K3NaPb8 (P3m1)

K3NaPb8 was built from KAu2 (P63/mmc) by replacing 25% of the K by Na in an ordered pattern, then replacing Au by Pb.

Method
The geometry is from PBE (GPAW, 550 eV cutoff) under symmetry constraints. Values from the machine-learned potential PET-OMat-S follow a separate relaxation.

Computing times, on virtual CPUs of a shared server
Method | k-points | One run
PBE (GPAW) | 6×6×3 | 3 min on 6 CPUs
SCAN (VASP) | 6×6×3 | not given
PET-OMat-S | n/a | under 1 s on 1 CPU
One run is the wall time to compute the 12-atom cell from scratch, at fixed geometry with those k-points, plus any analysis of its bands, orbitals and charges, which differs between methods.

The density of states is a broadened average over interpolated bands, and can be 20% or more from the value at the Fermi level itself.

Properties
Formation energy (eV/atom): PBE gives −0.182, PET-OMat-S gives −0.151
Volume per atom (Å³): PBE gives 35.54, PET-OMat-S gives 35.85
Density of states within 0.4 eV of E_F (states/eV per atom): PBE gives 0.43

It has no band gap in PBE, and the states at the Fermi level are mainly Pb p.

Stability
At 0 K, PET-OMat-S finds a vibration that is very soft or unstable.

Structure
data_K3NaPb8
_symmetry_space_group_name_H-M 'P3m1'
_symmetry_Int_Tables_number 156
_cell_length_a 6.71
_cell_length_b 6.71
_cell_length_c 10.94
_cell_angle_alpha 90
_cell_angle_beta 90
_cell_angle_gamma 120
loop_
_atom_site_label
_atom_site_fract_x
_atom_site_fract_y
_atom_site_fract_z
Na1 0.3333 0.6667 0.5639
K1 0.6667 0.3333 0.0653
K2 0.6667 0.3333 0.4393
K3 0.3333 0.6667 0.9329
Pb1 0.3317 0.1659 0.7475
Pb2 0.1674 0.3348 0.2528
Pb3 0 0 0.4998
Pb4 0 0 0.9978